Magnetic moments of Mn2Zn2Ga2O7 (P63/mmc)

The starting structure is that of Zn4InGaO7 (P63/mmc), with the Zn on one of its sites replaced by Mn, and In replaced by Ga.

VASP relaxed the atoms and the lattice in PBE+U, with PBE PAW potentials (O, Mn_pv, Zn, Ga_d), a 520 eV cutoff, Gaussian smearing of 0.05 eV, U = 3.9 eV on Mn d and 8×8×1 k-points along the computed cell's own vectors. r2SCAN was run once at that geometry, with no U, from the same starting spins. The spins are collinear and spin–orbit coupling is left out, so no moment has an orbital part. An atom's moment is the part within a sphere round it, so the atoms' moments needn't add up to the cell's. In a test, such moments on V to Ni lay typically 0.2 to 0.4 μB from measured ordered moments. In a test, a search of spin orders like the one below ended with antiparallel spins for three in four known antiferromagnets, and with parallel ones for seven in eight ferromagnets.

Computing times, on virtual CPUs of a shared Intel Xeon server
Method | k-points | Work | Runs | Total CPU time
PBE+U (VASP) | 8×8×1 | 1 cell of 26 atoms, relaxed | 5 | 3.9 h
r2SCAN (VASP) | 8×8×1 | 1 cell of 26 atoms, fixed geometry | 1 | 60 min
A total includes any relaxation, mostly from another method's geometry, and further runs for band edges, spin states, other properties or references, whose cells and meshes can differ.

In a metal, r2SCAN tends to overstate moments. The PBE+U formation energy is against the pure elements, each relaxed by the same method but with no U on Mn. It includes the fitted corrections of Wang et al. (2021) that the Materials Project uses: −0.687 eV for each O and −1.668 eV for each Mn. In a test on known compounds, such values lay typically 0.05 eV per atom from measured enthalpies, and over 0.18 in one case of ten. It doesn't show whether the crystal is stable against other compounds.

The crystal is hexagonal (P63/mmc). Its 26-atom cell in POSCAR format:
Mn2Zn2Ga2O7
1.0
3.2915 0 0
-1.6458 2.8505 0
0 0 33.9385
O Mn Zn Ga
14 4 4 4
Direct
0.3333 0.6667 0.9718
0.6667 0.3333 0.0282
0.6667 0.3333 0.4718
0.3333 0.6667 0.5282
0 0 0.8873
0 0 0.1127
0 0 0.3873
0 0 0.6127
0.3333 0.6667 0.8094
0.6667 0.3333 0.1906
0.6667 0.3333 0.3094
0.3333 0.6667 0.6906
0 0 0.75
0 0 0.25
0.3333 0.6667 0.9102
0.6667 0.3333 0.0898
0.6667 0.3333 0.4102
0.3333 0.6667 0.5898
0 0 0.8285
0 0 0.1715
0 0 0.3285
0 0 0.6715
0.3333 0.6667 0.75
0.6667 0.3333 0.25
0 0 0
0 0 0.5

Spin moments in μB, in the same order of atoms:
PBE+U: 0.02 0.02 0.02 0.02 0.08 0.08 0.08 0.08 0.00 0.00 0.00 0.00 0.00 0.00 4.57 4.57 4.57 4.57 0.01 0.01 0.01 0.01 0.00 0.00 0.02 0.02
r2SCAN: 0.04 0.04 0.04 0.04 0.14 0.14 0.14 0.14 0.01 0.01 0.01 0.01 0.00 0.00 4.46 4.46 4.46 4.46 0.01 0.01 0.01 0.01 0.00 0.00 0.02 0.02

Property | Method and value
Net spin moment of the 26-atom cell | PBE+U gives 19.97 μB, r2SCAN gives 19.96 μB
Formation energy | PBE+U gives −1.961 eV/atom
Volume | PBE+U gives 12.25 Å³ per atom

In PBE+U the state given has parallel spins, and no gap or one of under 0.1 eV. Its spins started with sizes of 5 μB on Mn. The crystal was first relaxed from a start with parallel spins, and two other patterns of signs were then tried at that geometry. The first state is the one given. The nearest other had antiparallel spins that cancel, and lay within 1 meV per atom of Mn of it, above or below. So small a difference leaves the true order open. The relaxation kept the symmetry of the atoms and their starting spins. Any distortions of under 0.02 Å were then averaged out.